Relaxed structures: GaAlN2

The amount of C in GaAlN2 was varied, by putting it in place of one N atom (site 5 of 6) in cells of 36 and 12 atoms. In each cell the atoms and the lattice relaxed.

C substituting for N (site 5 of 6) in GaAlN2 (P3m1), 5.56% C, spin-polarized, relaxed in PBE (VASP):
{"group": "P31m", "cell": {"a": 5.514, "c": 15.467}, "sites": [["Al", "1a", 0, 0, 0.8338], ["Al", "2b", "1/3", "2/3", 0.8361], ["Al", "3c", 0, 0.3323, 0.332], ["Al", "3c", 0, 0.341, 0.9997], ["C", "1a", 0, 0, 0.9618], ["Ga", "1a", 0, 0, 0.1645], ["Ga", "1a", 0, 0, 0.4989], ["Ga", "2b", "1/3", "2/3", 0.1676], ["Ga", "2b", "1/3", "2/3", 0.4983], ["Ga", "3c", 0, 0.3342, 0.669], ["N", "1a", 0, 0, 0.2941], ["N", "1a", 0, 0, 0.6268], ["N", "2b", "1/3", "2/3", 0.2957], ["N", "2b", "1/3", "2/3", 0.6261], ["N", "2b", "1/3", "2/3", 0.9601], ["N", "3c", 0, 0.333, 0.4555], ["N", "3c", 0, 0.3354, 0.7971], ["N", "3c", 0, 0.3367, 0.1241]]}

C substituting for N (site 5 of 6) in GaAlN2 (P3m1), 16.7% C, spin-polarized, relaxed in PBE (VASP):
12
Lattice="1.5885 -2.7513 0 -3.1769 0 0 0 0 -15.8106" pbc="T T T"
Al 0 -1.834 -15.661
N 0 -1.834 -13.762
Ga 0 0 -13.076
N 0 0 -11.105
Al 0 -1.834 -10.512
N 0 -1.834 -8.617
Ga 0 0 -7.932
N 0 0 -5.968
Ga 0 -1.834 -5.291
N 0 -1.834 -3.32
Al 0 0 -2.714
C 0 0 -0.7
